Relaxed structures: SnFeGe

In SnFeGe, the spins of the Fe atoms were started parallel, alternating in sign from one plane of Fe to the next, or absent. Indices refer to the conventional cell of the ordered crystal (Ima2). On the tetragonal axes of the simpler crystal in which Ge and Sn aren't told apart, (001) is of the type {100}, (100) is of the type {001} and (110) is of the type {101}. The atoms, the lattice and the sizes of the moments relaxed in each state.

SnFeGe (Ima2), spins ferromagnetic, relaxed in PBEsol (Quantum ESPRESSO):
{"group": "Ima2", "cell": {"a": 5.061, "b": 6.179, "c": 6.149}, "sites": [["Fe", "4a", 0, 0, 0.2576], ["Ge", "4b", 0.25, 0.164, 0.5858], ["Sn", "4b", 0.25, 0.6551, 0.4065]]}

SnFeGe (Ima2), spins alternating (001) planes, relaxed in PBEsol (Quantum ESPRESSO):
{"group": "Ima2", "cell": {"a": 5.062, "b": 6.187, "c": 6.159}, "sites": [["Fe", "4a", 0, 0, 0.7426], ["Ge", "4b", 0.25, 0.6633, 0.9136], ["Sn", "4b", 0.25, 0.155, 0.0938]]}

SnFeGe (Ima2), spins alternating (100) planes, relaxed in PBEsol (Quantum ESPRESSO):
{"group": "Ima2", "cell": {"a": 5.176, "b": 6.051, "c": 6.023}, "sites": [["Fe", "4a", 0, 0, 0.258], ["Ge", "4b", 0.25, 0.1677, 0.5823], ["Sn", "4b", 0.25, 0.6566, 0.4096]]}

SnFeGe (Ima2), spins alternating (110) planes, relaxed in PBEsol (Quantum ESPRESSO):
{"group": "Ima2", "cell": {"a": 5.176, "b": 6.121, "c": 6.09}, "sites": [["Fe", "4a", 0, 0, 0.7415], ["Ge", "4b", 0.25, 0.6682, 0.9174], ["Sn", "4b", 0.25, 0.156, 0.0912]]}

SnFeGe (Ima2), no spin, relaxed in PBEsol (Quantum ESPRESSO):
{"group": "Ima2", "cell": {"a": 5.172, "b": 6.052, "c": 6.025}, "sites": [["Fe", "4a", 0, 0, 0.258], ["Ge", "4b", 0.25, 0.1675, 0.5824], ["Sn", "4b", 0.25, 0.6566, 0.4095]]}
